Orthorhombic La2GaAl5 from first principles

The starting structure is a calculated one from the Open Quantum Materials Database.

Method
The DFT code relaxed the cell in r2SCAN, with the DFT code's soft PAW datasets, plane waves to 500 eV, Gaussian smearing of 0.1 eV. A copy was also relaxed with the hybrid HSE06 and PBEsol.

Computing times, on virtual CPUs of a shared AMD EPYC server
Method | k-points | One run
r2SCAN | 8×6×6 | 67 s on 1 CPU
PBEsol | 8×6×6 | 44 s on 1 CPU
r2SCAN+SOC | 8×6×6 | 2.6 min on 1 CPU
HSE06 | 7×5×5 | 83 s on 2 CPUs
One run is the wall time to compute the 8-atom cell from scratch, at fixed geometry with those k-points, plus any analysis of its bands, orbitals and charges, which differs between methods.

The resistivity is only the part that phonons cause in a perfect, ordered crystal, by the Boltzmann equation with harmonic phonons and no thermal expansion. In tests, half of 74 compounds measured 1.1 to 2 times r2SCAN's value, or 1.2 to 2.1 times PBEsol's, in part from their defects. A quarter measured more, carbides often several times as much, and a few about a third less than was computed. The mean over directions is the inverse of the mean conductivity, and is near a polycrystal's value. HSE06 tends to make a metal's bands too wide and its moments too large, so a GGA is often nearer to measurement.

Structure
{"space_group": "Amm2 (No. 38)", "abc_angstrom": [4.577, 6.7, 11.638], "angles": [90, 90, 90], "sites": [["Al", "2b", 0.5, 0, 0.1952], ["Al", "4d", 0, 0.2027, 0.2663], ["Al", "4e", 0.5, 0.2036, 0.3992], ["Ga", "2a", 0, 0, 0.4697], ["La", "2a", 0, 0, 0.9993], ["La", "2b", 0.5, 0, 0.6644]]}

Properties
Formation energy (eV/atom): r2SCAN gives −0.520, HSE06 gives −0.554, PBEsol gives −0.478
Volume per atom (Å³): r2SCAN gives 22.30, HSE06 gives 22.17, PBEsol gives 21.52
Resistivity from phonons at 300 K (mean over directions), in μΩ cm: r2SCAN gives 25.9, PBEsol gives 26.1
Bulk modulus (GPa): HSE06 gives 66, PBEsol gives 69

It has no band gap in r2SCAN, and the states at the Fermi level are mainly Al p and La d. It has none in HSE06 either.

Stability
At 0 K, r2SCAN finds no imaginary vibration in a supercell of 96 atoms.